Relaxed structures: Sr2IrCd2

In Sr2IrCd2, a fraction x of the Cd atoms was replaced by In. Every composition used one cell of 10 atoms with 4 of these sites, and the atoms and the lattice relaxed.

Sr2IrCd2 (C2/m), relaxed in HSE12s (doubtful: the k-mesh, or the interpolation on it, may be too coarse):
{"group": "C2/m", "cell": {"a": 11.71, "b": 4.386, "c": 12.197, "beta": 111.74}, "sites": [["Cd", "4i", 0.0164, 0.5, 0.386], ["Cd", "4i", 0.1886, 0.5, 0.0529], ["Ir", "4i", 0.1848, 0.5, 0.8169], ["Sr", "4i", 0.0008, 0, 0.1605], ["Sr", "4i", 0.2027, 0, 0.6422]]}

Sr4Ir2Cd3In (Cm), relaxed in PBEsol:
{"group": "Cm", "cell": {"a": 11.457, "b": 4.371, "c": 11.917, "beta": 112.75}, "sites": [["Cd", "2a", 0.0161, 0.5, 0.3858], ["Cd", "2a", 0.3242, 0, 0.9465], ["Cd", "2a", 0.4814, 0, 0.6134], ["In", "2a", 0.1827, 0.5, 0.0517], ["Ir", "2a", 0.1906, 0.5, 0.8217], ["Ir", "2a", 0.3029, 0, 0.1767], ["Sr", "2a", 0.0054, 0, 0.1628], ["Sr", "2a", 0.1992, 0, 0.6375], ["Sr", "2a", 0.2996, 0.5, 0.3662], ["Sr", "2a", 0.4979, 0.5, 0.8377]]}

Sr4Ir2Cd3In (Cm), relaxed in HSE06:
{"group": "Cm", "cell": {"a": 11.756, "b": 4.422, "c": 12.118, "beta": 112.75}, "sites": [["Cd", "2a", 0.0124, 0.5, 0.3829], ["Cd", "2a", 0.3202, 0, 0.9455], ["Cd", "2a", 0.4845, 0, 0.6157], ["In", "2a", 0.1879, 0.5, 0.053], ["Ir", "2a", 0.1886, 0.5, 0.8226], ["Ir", "2a", 0.3024, 0, 0.1751], ["Sr", "2a", 0.0006, 0, 0.8396], ["Sr", "2a", 0.0051, 0, 0.1616], ["Sr", "2a", 0.2005, 0, 0.6403], ["Sr", "2a", 0.2978, 0.5, 0.3637]]}

Sr4Ir2Cd3In (Cm), relaxed in HSE12s:
{"group": "Cm", "cell": {"a": 11.774, "b": 4.418, "c": 12.126, "beta": 112.68}, "sites": [["Cd", "2a", 0.0122, 0.5, 0.3827], ["Cd", "2a", 0.3196, 0, 0.9457], ["Cd", "2a", 0.4843, 0, 0.6157], ["In", "2a", 0.1889, 0.5, 0.0529], ["Ir", "2a", 0.188, 0.5, 0.8226], ["Ir", "2a", 0.3023, 0, 0.175], ["Sr", "2a", 0.001, 0, 0.84], ["Sr", "2a", 0.0055, 0, 0.1614], ["Sr", "2a", 0.2006, 0, 0.6409], ["Sr", "2a", 0.2976, 0.5, 0.3631]]}

Sr2IrCdIn (Cm), relaxed in PBEsol:
{"group": "Cm", "cell": {"a": 11.63, "b": 4.326, "c": 11.997, "beta": 113.23}, "sites": [["Cd", "2a", 0.1792, 0.5, 0.0541], ["Cd", "2a", 0.4815, 0, 0.6134], ["In", "2a", 0.0217, 0.5, 0.3878], ["In", "2a", 0.3148, 0, 0.9477], ["Ir", "2a", 0.192, 0.5, 0.8222], ["Ir", "2a", 0.3155, 0, 0.1811], ["Sr", "2a", 0.0029, 0, 0.1613], ["Sr", "2a", 0.1988, 0, 0.6338], ["Sr", "2a", 0.2996, 0.5, 0.3606], ["Sr", "2a", 0.494, 0.5, 0.838]]}

Sr2IrCdIn (Cm), relaxed in HSE06:
{"group": "Cm", "cell": {"a": 11.891, "b": 4.386, "c": 12.168, "beta": 113.28}, "sites": [["Cd", "2a", 0.1837, 0.5, 0.055], ["Cd", "2a", 0.4852, 0, 0.6151], ["In", "2a", 0.0183, 0.5, 0.3864], ["In", "2a", 0.3096, 0, 0.9465], ["Ir", "2a", 0.1927, 0.5, 0.8231], ["Ir", "2a", 0.3181, 0, 0.181], ["Sr", "2a", 0.0009, 0, 0.1607], ["Sr", "2a", 0.1994, 0, 0.6345], ["Sr", "2a", 0.298, 0.5, 0.3588], ["Sr", "2a", 0.4941, 0.5, 0.8388]]}

Sr2IrCdIn (Cm), relaxed in HSE12s:
{"group": "Cm", "cell": {"a": 11.918, "b": 4.378, "c": 12.174, "beta": 113.23}, "sites": [["Cd", "2a", 0.1843, 0.5, 0.0549], ["Cd", "2a", 0.4851, 0, 0.6153], ["In", "2a", 0.0186, 0.5, 0.3862], ["In", "2a", 0.3087, 0, 0.9465], ["Ir", "2a", 0.1927, 0.5, 0.8234], ["Ir", "2a", 0.3191, 0, 0.1814], ["Sr", "2a", 0.0003, 0, 0.1604], ["Sr", "2a", 0.1993, 0, 0.6347], ["Sr", "2a", 0.298, 0.5, 0.3585], ["Sr", "2a", 0.4939, 0.5, 0.8388]]}

Sr4Ir2CdIn3 (Cm), relaxed in PBEsol (doubtful: the k-mesh, or the interpolation on it, may be too coarse):
{"group": "Cm", "cell": {"a": 11.845, "b": 4.268, "c": 12.015, "beta": 113.62}, "sites": [["Cd", "2a", 0.3192, 0, 0.9452], ["In", "2a", 0.0225, 0.5, 0.3868], ["In", "2a", 0.1875, 0.5, 0.0528], ["In", "2a", 0.4747, 0, 0.6128], ["Ir", "2a", 0.1815, 0.5, 0.818], ["Ir", "2a", 0.3128, 0, 0.1807], ["Sr", "2a", 0.006, 0, 0.1609], ["Sr", "2a", 0.1984, 0, 0.6371], ["Sr", "2a", 0.3003, 0.5, 0.3668], ["Sr", "2a", 0.4971, 0.5, 0.8389]]}

Sr4Ir2CdIn3 (Cm), relaxed in HSE06 (doubtful: the k-mesh, or the interpolation on it, may be too coarse):
{"group": "Cm", "cell": {"a": 12.103, "b": 4.329, "c": 12.154, "beta": 113.83}, "sites": [["Cd", "2a", 0.3161, 0, 0.9444], ["In", "2a", 0.0185, 0.5, 0.3848], ["In", "2a", 0.1923, 0.5, 0.0538], ["In", "2a", 0.4774, 0, 0.614], ["Ir", "2a", 0.1803, 0.5, 0.8178], ["Ir", "2a", 0.3112, 0, 0.1802], ["Sr", "2a", 0.0064, 0, 0.1617], ["Sr", "2a", 0.1992, 0, 0.6371], ["Sr", "2a", 0.2989, 0.5, 0.3671], ["Sr", "2a", 0.4997, 0.5, 0.8393]]}

Sr4Ir2CdIn3 (Cm), relaxed in HSE12s (doubtful: the k-mesh, or the interpolation on it, may be too coarse):
{"group": "Cm", "cell": {"a": 12.127, "b": 4.321, "c": 12.153, "beta": 113.77}, "sites": [["Cd", "2a", 0.3155, 0, 0.9445], ["In", "2a", 0.018, 0.5, 0.3845], ["In", "2a", 0.1932, 0.5, 0.0538], ["In", "2a", 0.4776, 0, 0.614], ["Ir", "2a", 0.1796, 0.5, 0.8176], ["Ir", "2a", 0.3117, 0, 0.1803], ["Sr", "2a", 0.0002, 0, 0.8396], ["Sr", "2a", 0.0063, 0, 0.1614], ["Sr", "2a", 0.1993, 0, 0.6373], ["Sr", "2a", 0.2985, 0.5, 0.3668]]}

Sr2IrIn2 (C2/m), relaxed in PBEsol (doubtful: the k-mesh, or the interpolation on it, may be too coarse):
{"group": "C2/m", "cell": {"a": 11.86, "b": 4.291, "c": 11.985, "beta": 113.77}, "sites": [["In", "4i", 0.0201, 0.5, 0.3848], ["In", "4i", 0.182, 0.5, 0.0536], ["Ir", "4i", 0.1914, 0.5, 0.8228], ["Sr", "4i", 0.0051, 0, 0.1619], ["Sr", "4i", 0.1991, 0, 0.6317]]}

Sr2IrIn2 (C2/m), relaxed in HSE06 (doubtful: the k-mesh, or the interpolation on it, may be too coarse):
{"group": "C2/m", "cell": {"a": 12.11, "b": 4.339, "c": 12.129, "beta": 114.09}, "sites": [["In", "4i", 0.0168, 0.5, 0.3828], ["In", "4i", 0.1862, 0.5, 0.0544], ["Ir", "4i", 0.1923, 0.5, 0.8236], ["Sr", "4i", 0.0049, 0, 0.1613], ["Sr", "4i", 0.2, 0, 0.6311]]}

Sr2IrIn2 (C2/m), relaxed in HSE12s (doubtful: the k-mesh, or the interpolation on it, may be too coarse):
{"group": "C2/m", "cell": {"a": 12.127, "b": 4.335, "c": 12.125, "beta": 114.07}, "sites": [["In", "4i", 0.0167, 0.5, 0.3826], ["In", "4i", 0.187, 0.5, 0.0544], ["Ir", "4i", 0.1918, 0.5, 0.8238], ["Sr", "4i", 0.0049, 0, 0.1611], ["Sr", "4i", 0.2001, 0, 0.6314]]}
